Relaxed structures: TlMnCl3

Films of TlMnCl3 with (010) faces were cut to different thicknesses. Each has the bulk's composition, and bare surfaces. The in-plane lattice was held at the bulk's, and all atoms relaxed.

TlMnCl3 (Pnma), spin-polarized, relaxed in HSE06:
{"group": "Pnma", "cell": {"a": 9.149, "b": 3.865, "c": 14.898}, "sites": [["Cl", "4c", 0.0184, 0.75, 0.4037], ["Cl", "4c", 0.1798, 0.75, 0.9959], ["Cl", "4c", 0.2298, 0.25, 0.2028], ["Mn", "4c", 0.1627, 0.75, 0.5522], ["Tl", "4c", 0.0489, 0.25, 0.8219]]}

TlMnCl3 (Pnma), spin-polarized, relaxed in PBEsol:
{"group": "Pnma", "cell": {"a": 8.883, "b": 3.759, "c": 14.443}, "sites": [["Cl", "4c", 0.0211, 0.75, 0.4011], ["Cl", "4c", 0.1769, 0.75, 0.9963], ["Cl", "4c", 0.2262, 0.25, 0.2056], ["Mn", "4c", 0.1624, 0.75, 0.5543], ["Tl", "4c", 0.0549, 0.25, 0.824]]}

TlMnCl3 (Pnma), spin-polarized, relaxed in r2SCAN:
{"group": "Pnma", "cell": {"a": 8.998, "b": 3.823, "c": 14.716}, "sites": [["Cl", "4c", 0.0216, 0.75, 0.4017], ["Cl", "4c", 0.1772, 0.75, 0.9969], ["Cl", "4c", 0.2257, 0.25, 0.2048], ["Mn", "4c", 0.1625, 0.75, 0.5542], ["Tl", "4c", 0.057, 0.25, 0.8238]]}

The (010) surface of TlMnCl3 (Pnma), 3.8 Å film, spin-polarized, relaxed in HSE06:
20
Lattice="14.9079 0 0 0 9.1471 0 0 0 14.8796" pbc="T T F"
Cl 7.096 3.244 5.998
Cl 14.121 3.884 6.025
Cl 0.358 7.818 5.998
Cl 8.241 8.458 6.025
Tl 12.673 0.544 6.646
Tl 9.689 5.118 6.646
Mn 8.164 1.477 7.101
Cl 2.8 2.288 7.119
Mn 14.198 6.05 7.101
Cl 4.654 6.862 7.119
Cl 10.254 2.285 7.761
Mn 0.71 3.097 7.779
Cl 12.108 6.859 7.761
Mn 6.744 7.67 7.779
Tl 5.219 4.029 8.233
Tl 2.235 8.603 8.233
Cl 6.667 0.689 8.855
Cl 14.55 1.329 8.882
Cl 0.787 5.263 8.855
Cl 7.812 5.903 8.882

The (010) surface of TlMnCl3 (Pnma), 3.8 Å film, spin-polarized, relaxed in PBEsol:
20
Lattice="14.4409 0 0 0 8.8845 0 0 0 14.8796" pbc="T T F"
Cl 6.86 3.156 6
Cl 0.361 7.598 6
Cl 13.629 3.765 6.059
Cl 8.032 8.207 6.059
Tl 12.282 0.562 6.646
Tl 9.379 5.005 6.646
Mn 7.911 1.448 7.124
Cl 2.72 2.186 7.067
Mn 13.751 5.89 7.124
Cl 4.5 6.628 7.067
Cl 9.941 2.256 7.813
Mn 0.69 2.994 7.756
Cl 11.721 6.698 7.813
Mn 6.53 7.436 7.756
Tl 5.062 3.88 8.234
Tl 2.159 8.322 8.234
Cl 6.409 0.678 8.821
Cl 0.812 5.12 8.821
Cl 14.08 1.287 8.879
Cl 7.581 5.729 8.879

The (010) surface of TlMnCl3 (Pnma), 3.8 Å film, spin-polarized, relaxed in r2SCAN:
20
Lattice="14.7183 0 0 0 8.9979 0 0 0 14.8796" pbc="T T F"
Cl 6.965 3.215 6.035
Cl 13.871 3.835 6.049
Cl 0.394 7.714 6.035
Cl 8.207 8.334 6.049
Tl 12.483 0.568 6.598
Tl 9.595 5.067 6.598
Mn 8.055 1.481 7.146
Cl 2.765 2.208 7.052
Mn 14.022 5.98 7.146
Cl 4.594 6.707 7.052
Mn 0.696 3.017 7.734
Mn 6.663 7.516 7.734
Cl 10.125 2.291 7.828
Cl 11.953 6.79 7.828
Tl 5.123 3.931 8.281
Tl 2.236 8.43 8.281
Cl 6.512 0.664 8.831
Cl 14.324 1.284 8.845
Cl 0.848 5.163 8.831
Cl 7.753 5.783 8.845

The (010) surface of TlMnCl3 (Pnma), 5.6 Å film, spin-polarized, relaxed in HSE06:
30
Lattice="14.9079 0 0 0 9.1471 0 0 0 16.7593" pbc="T T F"
Cl 13.233 3.211 5.215
Cl 9.128 7.785 5.215
Tl 12.023 0.341 6.038
Tl 10.339 4.914 6.038
Cl 2.349 2.405 6.324
Cl 7.655 3.319 6.332
Cl 5.105 6.978 6.324
Cl 14.707 7.893 6.332
Mn 0.165 3.05 6.602
Mn 7.289 7.624 6.602
Tl 2.43 0.109 8.38
Cl 7.061 0.262 8.38
Cl 14.229 1.561 8.38
Cl 10.649 2.29 8.38
Mn 8.284 2.415 8.38
Tl 5.024 4.682 8.38
Cl 0.393 4.836 8.38
Cl 8.133 6.134 8.38
Cl 11.713 6.863 8.38
Mn 14.078 6.989 8.38
Mn 0.165 3.05 10.157
Mn 7.289 7.624 10.157
Cl 2.349 2.405 10.436
Cl 7.655 3.319 10.427
Cl 5.105 6.978 10.436
Cl 14.707 7.893 10.427
Tl 12.023 0.341 10.721
Tl 10.339 4.914 10.721
Cl 13.233 3.211 11.544
Cl 9.128 7.785 11.544

The (010) surface of TlMnCl3 (Pnma), 5.6 Å film, spin-polarized, relaxed in PBEsol:
30
Lattice="14.4409 0 0 0 8.8845 0 0 0 16.7593" pbc="T T F"
Cl 12.779 3.164 5.306
Cl 8.882 7.606 5.306
Tl 11.627 0.333 6.163
Tl 10.035 4.775 6.163
Cl 2.274 2.28 6.376
Cl 7.35 3.233 6.353
Cl 4.947 6.722 6.376
Cl 14.311 7.675 6.353
Mn 0.149 2.958 6.65
Mn 7.072 7.4 6.65
Tl 2.286 0.003 8.38
Cl 6.796 0.266 8.38
Cl 13.72 1.486 8.38
Cl 10.301 2.305 8.38
Mn 7.971 2.395 8.38
Tl 4.935 4.445 8.38
Cl 0.425 4.708 8.38
Cl 7.942 5.928 8.38
Cl 11.36 6.747 8.38
Mn 13.691 6.837 8.38
Mn 0.149 2.958 10.109
Mn 7.072 7.4 10.109
Cl 2.274 2.28 10.383
Cl 7.35 3.233 10.406
Cl 4.947 6.722 10.383
Cl 14.311 7.675 10.406
Tl 11.627 0.333 10.596
Tl 10.035 4.775 10.596
Cl 12.779 3.164 11.454
Cl 8.882 7.606 11.454

The (010) surface of TlMnCl3 (Pnma), 5.6 Å film, spin-polarized, relaxed in r2SCAN:
30
Lattice="14.7183 0 0 0 8.9979 0 0 0 16.7593" pbc="T T F"
Cl 13.089 3.226 5.289
Cl 8.988 7.725 5.289
Tl 11.871 0.366 6.113
Tl 10.207 4.865 6.113
Cl 7.49 3.275 6.334
Cl 14.588 7.774 6.334
Cl 2.387 2.309 6.391
Cl 4.972 6.808 6.391
Mn 0.219 2.982 6.63
Mn 7.14 7.481 6.63
Cl 6.881 0.274 8.38
Cl 14.018 1.515 8.38
Cl 10.491 2.33 8.38
Mn 8.124 2.404 8.38
Tl 4.908 4.437 8.38
Cl 0.478 4.773 8.38
Cl 8.06 6.014 8.38
Cl 11.586 6.829 8.38
Mn 13.953 6.903 8.38
Tl 2.451 8.936 8.38
Mn 0.219 2.982 10.129
Mn 7.14 7.481 10.129
Cl 2.387 2.309 10.368
Cl 7.49 3.275 10.426
Cl 4.972 6.808 10.368
Cl 14.588 7.774 10.426
Tl 11.871 0.366 10.647
Tl 10.207 4.865 10.647
Cl 13.089 3.226 11.47
Cl 8.988 7.725 11.47

The (010) surface of TlMnCl3 (Pnma), 7.5 Å film, spin-polarized, relaxed in HSE06:
40
Lattice="14.9079 0 0 0 9.1471 0 0 0 18.6389" pbc="T T F"
Cl 2.503 2.26 5.815
Cl 4.951 6.833 5.815
Cl 13.594 4.28 6.337
Cl 8.768 8.853 6.337
Cl 7.484 3.113 6.355
Cl 14.878 7.687 6.355
Tl 12.327 0.264 6.671
Tl 10.035 4.837 6.671
Mn 0.691 3.16 6.931
Mn 6.763 7.734 6.931
Tl 4.846 4.148 7.454
Tl 2.608 8.722 7.454
Mn 8.219 1.558 8.047
Mn 14.142 6.132 8.047
Cl 10.498 2.375 8.334
Cl 11.864 6.949 8.334
Cl 5.989 0.314 8.43
Cl 1.465 4.888 8.43
Cl 14.87 1.563 8.561
Cl 7.492 6.137 8.561
Cl 7.416 3.01 10.078
Cl 0.038 7.584 10.078
Cl 13.443 4.26 10.209
Cl 8.919 8.833 10.209
Cl 3.044 2.198 10.305
Cl 4.41 6.772 10.305
Mn 0.765 3.015 10.592
Mn 6.689 7.589 10.592
Tl 12.3 0.425 11.185
Tl 10.062 4.999 11.185
Mn 8.145 1.413 11.708
Mn 14.217 5.987 11.708
Tl 4.873 4.31 11.968
Tl 2.581 8.883 11.968
Cl 6.14 0.294 12.302
Cl 0.03 1.461 12.284
Cl 1.314 4.867 12.302
Cl 7.424 6.034 12.284
Cl 9.957 2.314 12.824
Cl 12.405 6.887 12.824

The (010) surface of TlMnCl3 (Pnma), 7.5 Å film, spin-polarized, relaxed in PBEsol:
40
Lattice="14.4409 0 0 0 8.8845 0 0 0 18.6389" pbc="T T F"
Cl 2.479 2.168 5.987
Cl 4.741 6.611 5.987
Cl 7.25 3.023 6.425
Cl 13.117 4.136 6.427
Cl 14.412 7.465 6.425
Cl 8.544 8.578 6.427
Tl 11.962 0.353 6.767
Tl 9.699 4.795 6.767
Mn 0.656 3.045 7.002
Mn 6.564 7.487 7.002
Tl 4.669 4.011 7.669
Tl 2.551 8.453 7.669
Mn 7.976 1.518 8.083
Mn 13.685 5.96 8.083
Cl 10.184 2.376 8.449
Cl 11.477 6.818 8.449
Cl 5.775 0.293 8.469
Cl 1.445 4.735 8.469
Cl 14.324 1.481 8.586
Cl 7.337 5.923 8.586
Cl 7.104 2.961 10.053
Cl 0.117 7.404 10.053
Cl 2.964 2.066 10.19
Cl 12.996 4.15 10.17
Cl 4.257 6.509 10.19
Cl 8.666 8.592 10.17
Mn 0.756 2.925 10.556
Mn 6.465 7.367 10.556
Tl 11.889 0.431 10.97
Tl 9.772 4.873 10.97
Mn 7.877 1.397 11.637
Mn 13.785 5.839 11.637
Tl 4.742 4.089 11.872
Tl 2.479 8.531 11.872
Cl 5.897 0.306 12.212
Cl 0.029 1.419 12.214
Cl 1.324 4.749 12.212
Cl 7.191 5.862 12.214
Cl 9.7 2.274 12.652
Cl 11.962 6.716 12.652

The (010) surface of TlMnCl3 (Pnma), 7.5 Å film, spin-polarized, relaxed in r2SCAN:
40
Lattice="14.7183 0 0 0 8.9979 0 0 0 18.6389" pbc="T T F"
Cl 2.525 2.167 5.934
Cl 4.834 6.666 5.934
Cl 7.396 3.044 6.401
Cl 13.373 4.174 6.392
Cl 14.682 7.543 6.401
Cl 8.704 8.673 6.392
Tl 12.196 0.347 6.696
Tl 9.881 4.846 6.696
Mn 0.68 3.081 6.94
Mn 6.679 7.579 6.94
Tl 4.779 4.015 7.665
Tl 2.58 8.514 7.665
Mn 8.146 1.521 8.09
Mn 13.931 6.02 8.09
Cl 10.391 2.414 8.413
Cl 11.686 6.912 8.413
Cl 5.892 0.285 8.453
Cl 1.467 4.784 8.453
Cl 14.621 1.51 8.566
Cl 7.456 6.009 8.566
Cl 7.262 2.989 10.073
Cl 0.097 7.488 10.073
Cl 3.032 2.085 10.226
Cl 13.251 4.214 10.186
Cl 4.327 6.584 10.226
Cl 8.827 8.713 10.186
Mn 0.787 2.978 10.549
Mn 6.572 7.477 10.549
Tl 12.138 0.484 10.974
Tl 9.94 4.983 10.974
Mn 8.039 1.418 11.699
Mn 14.038 5.917 11.699
Tl 4.837 4.152 11.943
Tl 2.522 8.651 11.943
Cl 6.014 0.325 12.246
Cl 0.036 1.455 12.238
Cl 1.345 4.824 12.246
Cl 7.323 5.954 12.238
Cl 9.884 2.332 12.705
Cl 12.193 6.831 12.705
